Tetragonal CrPt7 from first principles

This crystal was built from MoPt7 (I4/mmm) by replacing Mo by Cr.

VASP relaxed the cell in r2SCAN, with PBE PAW potentials (Cr, Pt), a 450 eV cutoff, Gaussian smearing of 0.1 eV. A copy was also relaxed with PBEsol (VASP) and the machine-learned potential MACE-MPA-0.

Computing times, on virtual CPUs of a shared Intel Xeon server
Method | k-points | One run
r2SCAN (VASP) | 9×9×9 | not given
r2SCAN (GPAW) | 9×9×9 | 37 min on 8 CPUs
PBEsol (VASP) | 9×9×9 | not given
OFR2 (VASP) | 9×9×9 | not given
MACE-MPA-0 | n/a | under 1 s on 1 CPU
PBEsol+DMFT (w2dynamics) | 10×10×10 | not given
One run is the wall time to compute the 8-atom cell from scratch, at fixed geometry with those k-points, plus any analysis of its bands, orbitals and charges, which differs between methods. DMFT's k-points and times are for primitive cells, which can have fewer atoms, and one run covers its bands and all the iterations of its loop.

r2SCAN tends to overstate a metal's moments. The density of states is a broadened average over interpolated bands, and can be 20% or more from the value at the Fermi level itself. The spins were started parallel, and another order may lie lower.

Property | r2SCAN | PBEsol | MACE-MPA-0
Formation energy (eV/atom) | −0.184 | −0.134 | −0.144
Spin moment per atom (μB) | 0.38 | 0.30 | n/a
Volume per atom (Å³) | 15.08 | 14.67 | 15.31
Bulk modulus (GPa) | n/a | n/a | 250
Density of states at E_F (states/eV per atom) | 1.31 | 1.33 | n/a

It has no band gap in r2SCAN, and the states at the Fermi level are mainly Pt d. Dynamical mean-field theory (PBEsol+DMFT in w2dynamics; U = 4.5 eV and J = 0.7 eV on Cr d) describes the paramagnet at 600 K. Such results depend on U and J. The paramagnet is a metal whose carriers scatter off the localised d electrons of Cr, so no mass enhancement is given. It has unscreened d moments of up to 3.4 μB.

At 0 K, MACE-MPA-0 finds no imaginary vibration in a supercell of 32 atoms.

The crystal is tetragonal (I4/mmm). Its primitive cell in extended XYZ format, in Å:
8
Lattice="0 -3.9182 0 -3.9182 0 0 1.9591 -1.9591 -7.8601" pbc="T T T"
Cr 0 0 0
Pt -1.959 -1.959 0
Pt -1.959 -1.959 -3.886
Pt 0 -3.918 -3.974
Pt -1.959 -3.918 -5.958
Pt 0 -1.959 -1.902
Pt 0 -1.959 -5.958
Pt -1.959 -3.918 -1.902